Relaxed structures: TiSTe

In TiSTe, every Ti atom was replaced by Mo or W. Each began in the structure of TiSTe, and the atoms and the lattice relaxed within its symmetry.

TiSTe (P3m1), relaxed in r2SCAN+rVV10 (VASP):
{"group": "P3m1", "cell": {"a": 3.592, "c": 19.062}, "sites": [["S", "1a", 0, 0, 0.0862], ["S", "1a", 0, 0, 0.4167], ["S", "1b", "1/3", "2/3", 0.5725], ["Te", "1a", 0, 0, 0.7343], ["Te", "1b", "1/3", "2/3", 0.2549], ["Te", "1b", "1/3", "2/3", 0.9241], ["Ti", "1c", "2/3", "1/3", 0.022], ["Ti", "1c", "2/3", "1/3", 0.3529], ["Ti", "1c", "2/3", "1/3", 0.6363]]}

TiSTe (P3m1), relaxed in rev-vdW-DF2 (Quantum ESPRESSO):
{"group": "P3m1", "cell": {"a": 3.57, "c": 18.999}, "sites": [["S", "1a", 0, 0, 0.0879], ["S", "1a", 0, 0, 0.4176], ["S", "1b", "1/3", "2/3", 0.5713], ["Te", "1a", 0, 0, 0.7358], ["Te", "1b", "1/3", "2/3", 0.253], ["Te", "1b", "1/3", "2/3", 0.923], ["Ti", "1c", "2/3", "1/3", 0.0226], ["Ti", "1c", "2/3", "1/3", 0.3528], ["Ti", "1c", "2/3", "1/3", 0.6361]]}

TiSTe (P3m1), relaxed in BEEF-vdW (VASP):
{"group": "P3m1", "cell": {"a": 3.617, "c": 20.163}, "sites": [["S", "1a", 0, 0, 0.0802], ["S", "1a", 0, 0, 0.4121], ["S", "1b", "1/3", "2/3", 0.5792], ["Te", "1a", 0, 0, 0.7332], ["Te", "1b", "1/3", "2/3", 0.2582], ["Te", "1b", "1/3", "2/3", 0.9259], ["Ti", "1c", "2/3", "1/3", 0.0199], ["Ti", "1c", "2/3", "1/3", 0.3524], ["Ti", "1c", "2/3", "1/3", 0.639]]}

MoSTe (P3m1), unstable to distortion according to a learned potential, relaxed in r2SCAN+rVV10 (VASP):
{"group": "P3m1", "cell": {"a": 3.337, "c": 20.168}, "sites": [["Mo", "1c", "2/3", "1/3", 0.0211], ["Mo", "1c", "2/3", "1/3", 0.3532], ["Mo", "1c", "2/3", "1/3", 0.6346], ["S", "1a", 0, 0, 0.0925], ["S", "1a", 0, 0, 0.4244], ["S", "1b", "1/3", "2/3", 0.5635], ["Te", "1a", 0, 0, 0.7332], ["Te", "1b", "1/3", "2/3", 0.2549], ["Te", "1b", "1/3", "2/3", 0.9225]]}

MoSTe (P3m1), unstable to distortion according to a learned potential, relaxed in rev-vdW-DF2 (Quantum ESPRESSO):
{"group": "P3m1", "cell": {"a": 3.329, "c": 20.11}, "sites": [["Mo", "1c", "2/3", "1/3", 0.0217], ["Mo", "1c", "2/3", "1/3", 0.3542], ["Mo", "1c", "2/3", "1/3", 0.6334], ["S", "1a", 0, 0, 0.0941], ["S", "1a", 0, 0, 0.4263], ["S", "1b", "1/3", "2/3", 0.5613], ["Te", "1a", 0, 0, 0.734], ["Te", "1b", "1/3", "2/3", 0.2539], ["Te", "1b", "1/3", "2/3", 0.9211]]}

MoSTe (P3m1), unstable to distortion according to a learned potential, relaxed in BEEF-vdW (VASP):
{"group": "P3m1", "cell": {"a": 3.345, "c": 21.223}, "sites": [["Mo", "1c", "2/3", "1/3", 0.0185], ["Mo", "1c", "2/3", "1/3", 0.3502], ["Mo", "1c", "2/3", "1/3", 0.64], ["S", "1a", 0, 0, 0.0874], ["S", "1a", 0, 0, 0.419], ["S", "1b", "1/3", "2/3", 0.5713], ["Te", "1a", 0, 0, 0.735], ["Te", "1b", "1/3", "2/3", 0.2553], ["Te", "1b", "1/3", "2/3", 0.9234]]}

WSTe (P3m1), unstable to distortion according to a learned potential, relaxed in r2SCAN+rVV10 (VASP):
{"group": "P3m1", "cell": {"a": 3.34, "c": 20.256}, "sites": [["S", "1a", 0, 0, 0.0913], ["S", "1a", 0, 0, 0.4238], ["S", "1b", "1/3", "2/3", 0.5649], ["Te", "1a", 0, 0, 0.7336], ["Te", "1b", "1/3", "2/3", 0.2553], ["Te", "1b", "1/3", "2/3", 0.9224], ["W", "1c", "2/3", "1/3", 0.0201], ["W", "1c", "2/3", "1/3", 0.3527], ["W", "1c", "2/3", "1/3", 0.6359]]}

WSTe (P3m1), unstable to distortion according to a learned potential, relaxed in rev-vdW-DF2 (Quantum ESPRESSO):
{"group": "P3m1", "cell": {"a": 3.335, "c": 20.184}, "sites": [["S", "1a", 0, 0, 0.093], ["S", "1a", 0, 0, 0.4257], ["S", "1b", "1/3", "2/3", 0.5629], ["Te", "1a", 0, 0, 0.7348], ["Te", "1b", "1/3", "2/3", 0.254], ["Te", "1b", "1/3", "2/3", 0.9207], ["W", "1c", "2/3", "1/3", 0.0205], ["W", "1c", "2/3", "1/3", 0.3535], ["W", "1c", "2/3", "1/3", 0.635]]}

WSTe (P3m1), unstable to distortion according to a learned potential, relaxed in BEEF-vdW (VASP):
{"group": "P3m1", "cell": {"a": 3.345, "c": 21.445}, "sites": [["S", "1a", 0, 0, 0.0855], ["S", "1a", 0, 0, 0.4178], ["S", "1b", "1/3", "2/3", 0.5737], ["Te", "1a", 0, 0, 0.7358], ["Te", "1b", "1/3", "2/3", 0.2557], ["Te", "1b", "1/3", "2/3", 0.9231], ["W", "1c", "2/3", "1/3", 0.0169], ["W", "1c", "2/3", "1/3", 0.3493], ["W", "1c", "2/3", "1/3", 0.6421]]}

MoSTe (P3m1), held on the lattice of TiSTe, relaxed in r2SCAN+rVV10 (VASP):
{"group": "P3m1", "cell": {"a": 3.592, "c": 19.063}, "sites": [["Mo", "1c", "2/3", "1/3", 0.0236], ["Mo", "1c", "2/3", "1/3", 0.3524], ["Mo", "1c", "2/3", "1/3", 0.634], ["S", "1a", 0, 0, 0.0907], ["S", "1a", 0, 0, 0.4196], ["S", "1b", "1/3", "2/3", 0.5672], ["Te", "1a", 0, 0, 0.7318], ["Te", "1b", "1/3", "2/3", 0.2547], ["Te", "1b", "1/3", "2/3", 0.9259]]}

MoSTe (P3m1), held on the lattice of TiSTe, relaxed in rev-vdW-DF2 (Quantum ESPRESSO):
{"group": "P3m1", "cell": {"a": 3.57, "c": 19.001}, "sites": [["Mo", "1c", "2/3", "1/3", 0.0244], ["Mo", "1c", "2/3", "1/3", 0.3519], ["Mo", "1c", "2/3", "1/3", 0.6339], ["S", "1a", 0, 0, 0.0931], ["S", "1a", 0, 0, 0.4206], ["S", "1b", "1/3", "2/3", 0.5655], ["Te", "1a", 0, 0, 0.7337], ["Te", "1b", "1/3", "2/3", 0.2522], ["Te", "1b", "1/3", "2/3", 0.9246]]}

MoSTe (P3m1), held on the lattice of TiSTe, relaxed in BEEF-vdW (VASP):
{"group": "P3m1", "cell": {"a": 3.616, "c": 20.156}, "sites": [["Mo", "1c", "2/3", "1/3", 0.0234], ["Mo", "1c", "2/3", "1/3", 0.349], ["Mo", "1c", "2/3", "1/3", 0.6375], ["S", "1a", 0, 0, 0.087], ["S", "1a", 0, 0, 0.4127], ["S", "1b", "1/3", "2/3", 0.5741], ["Te", "1a", 0, 0, 0.7313], ["Te", "1b", "1/3", "2/3", 0.2553], ["Te", "1b", "1/3", "2/3", 0.9296]]}
